TiZrGeSi3 (C222)

TiZrGeSi3 was derived from TiVGeSi3 (C222; itself made from TiSi2 by substitution) by replacing V by Zr.

PBEsol: plane-wave DFT, gave the structure
PET-OMat-S: machine-learned potential, relaxed for itself
r2SCAN: meta-GGA DFT, relaxed for itself

Computing times, on virtual CPUs of a shared Intel Xeon (Granite Rapids) server
Method | k-points | One run
PBEsol | 8×8×4 | 2.5 min on 1 CPU
r2SCAN | 8×8×4 | 1.8 min on 1 CPU
PET-OMat-S | n/a | under 1 s on 1 CPU
One run is the wall time to compute the 12-atom cell from scratch, at fixed geometry with those k-points, plus any analysis of its bands, orbitals and charges, which differs between methods.

The density of states is a broadened average over interpolated bands, and can be 20% or more from the value at the Fermi level itself.

Property | PBEsol | PET-OMat-S | r2SCAN
Formation energy (eV/atom) | −0.606 | −0.491 | −0.467
Volume per atom (Å³) | 15.45 | 15.99 | 15.77
Bulk modulus (GPa) | n/a | 120 | n/a
Density of states within 0.4 eV of E_F (states/eV per atom) | 0.35 | n/a | 0.33

It has no band gap in PBEsol, and the states at the Fermi level are mainly Ti d and Zr d.

At 0 K, PET-OMat-S finds no imaginary vibration in a supercell of 48 atoms.

The crystal is orthorhombic (C222). Its primitive cell in extended XYZ format, in Å:
12
Lattice="2.4816 -4.3976 0 2.4816 4.3976 0 0 0 8.4968" pbc="T T T"
Si 1.241 2.199 7.758
Si 2.482 0 7.134
Si 2.482 0 1.363
Si 1.241 -2.199 0.739
Si 0 0 2.85
Si 0 0 5.647
Ti 1.241 2.199 2.098
Ti 1.241 -2.199 6.399
Zr 2.482 0 4.248
Zr 0 0 0
Ge 1.241 2.199 5.044
Ge 1.241 -2.199 3.453